Relaxed structures: Fe2PO5

Biaxial strain was applied to Fe2PO5 in the (001) plane. Positive strain is tensile. The atoms and the rest of the lattice relaxed, so that the only stress is the imposed one.

Fe2PO5 (I41/amd), spin-polarized, unstable to distortion according to a learned potential, relaxed in PBEsol (VASP):
{"group": "I4_1/amd", "origin": 2, "cell": {"a": 5.335, "c": 12.442}, "sites": [["Fe", "8c", 0, 0, 0], ["O", "4a", 0, 0.25, 0.875], ["O", "16h", 0, 0.009, 0.307], ["P", "4b", 0, 0.25, 0.375]]}

Fe2PO5 (I41/amd), -2% biaxial strain in the (001) plane, spin-polarized, relaxed in PBEsol (VASP):
{"group": "I4_1/amd", "origin": 2, "cell": {"a": 5.228, "c": 12.746}, "sites": [["Fe", "8c", 0, 0, 0], ["O", "4a", 0, 0.25, 0.875], ["O", "16h", 0, 0.008, 0.3075], ["P", "4b", 0, 0.25, 0.375]]}

Fe2PO5 (I41/amd), -1% biaxial strain in the (001) plane, spin-polarized, relaxed in PBEsol (VASP):
{"group": "I4_1/amd", "origin": 2, "cell": {"a": 5.281, "c": 12.592}, "sites": [["Fe", "8c", 0, 0, 0], ["O", "4a", 0, 0.25, 0.875], ["O", "16h", 0, 0.0085, 0.3072], ["P", "4b", 0, 0.25, 0.375]]}

Fe2PO5 (I41/amd), +1% biaxial strain in the (001) plane, spin-polarized, relaxed in PBEsol (VASP):
{"group": "Imma", "cell": {"a": 5.388, "b": 5.388, "c": 12.296}, "sites": [["Fe", "4a", 0, 0, 0], ["Fe", "4d", 0.25, 0.25, 0.75], ["O", "4e", 0, 0.25, 0.8749], ["O", "8h", 0, 0.0096, 0.3068], ["O", "8i", 0.2404, 0.25, 0.4433], ["P", "4e", 0, 0.25, 0.375]]}

Fe2PO5 (I41/amd), +2% biaxial strain in the (001) plane, spin-polarized, relaxed in PBEsol (VASP):
{"group": "I4_1/amd", "origin": 2, "cell": {"a": 5.441, "c": 12.155}, "sites": [["Fe", "8c", 0, 0, 0], ["O", "4a", 0, 0.25, 0.875], ["O", "16h", 0, 0.0103, 0.3065], ["P", "4b", 0, 0.25, 0.375]]}

Fe2PO5 (I41/amd), +2% biaxial strain in the (001) plane, other dimensions held, spin-polarized, relaxed in PBEsol (VASP):
{"group": "Imma", "cell": {"a": 5.441, "b": 5.441, "c": 12.442}, "sites": [["Fe", "4b", 0, 0, 0.5], ["Fe", "4d", 0.25, 0.25, 0.75], ["O", "4e", 0, 0.25, 0.6251], ["O", "8h", 0, 0.0104, 0.1926], ["O", "8i", 0.2396, 0.25, 0.0574], ["P", "4e", 0, 0.25, 0.125]]}
